PuTa2Rh9 (P-3m1)

PuTa2Rh9 was modelled from PuRh3 (Pm-3m) by replacing 66.7% of the Pu by Ta in an ordered pattern.

Structure relaxed by PBEsol in the program VASP. Also run on that structure: the hybrid HSE06 (our DFT code).

Computing times, on virtual CPUs of a shared AMD EPYC server
Method | k-points | One run
PBEsol (VASP) | 6×6×5 | not given
MS-PBEl (VASP) | 6×6×5 | not given
r2SCAN (our DFT code) | 6×6×5 | 1.9 min on 2 CPUs
HSE06 (our DFT code) | 6×6×5 | 14 min on 16 CPUs
One run is the wall time to compute the 12-atom cell from scratch, at fixed geometry with those k-points, plus any analysis of its bands, orbitals and charges, which differs between methods.

In compounds of U, Np and Pu the orbital moment opposes the spin and is usually the larger, so a spin moment doesn't compare with a measured moment. Several 5f metals to which DFT gives moments, such as δ-Pu and UAl2, really have no magnetic order. Spin-orbit coupling is strong in a 5f shell, and a method leaves it out unless its name or settings say otherwise. Energies that count from Pu use its fcc form with parallel spins, and not the stable α phase. PBEsol: Without a Hubbard U, the 5f levels lie too near the Fermi level, and PBEsol's volumes for magnetic 5f compounds are typically 4 to 5% below the measured ones. HSE06: A partly filled 5f shell can settle in one of several states, which need not be the lowest, nor the same in every cell. HSE06 tends to make a metal's bands too wide and its moments too large, so a GGA is often nearer to measurement. The spins were started parallel, and another order may lie lower.

The crystal is trigonal, P-3m1 (No. 164), with a = 5.491 Å, c = 6.742 Å. Its sites are Rh 3e (0, 1/2, 0), 6i (0.1686, 0.3372, 0.338); Ta 2d (2/3, 1/3, 0.334); Pu 1a (0, 0, 0).

Method | Formation energy (eV/atom) | Spin moment per atom (μB) | Volume per atom (Å³)
PBEsol | −0.546 | 0.26 | 14.67
HSE06 | n/a | 0.36 | n/a

It has no band gap in PBEsol, and the states at the Fermi level are mainly Rh d and Pu f. It has none in HSE06 either. PBEsol in our DFT code has no result, as its electronic state failed the program's own checks. PBEsol+D3(BJ) in our DFT code has no result, as its electronic state failed the program's own checks.

At 0 K, the machine-learned potential PET-OMat-S finds no imaginary vibration at the zone centre. Its PBEsol energy of mixing from PuRh3 and TaRh3 in the Pm-3m structure is −57 meV/atom.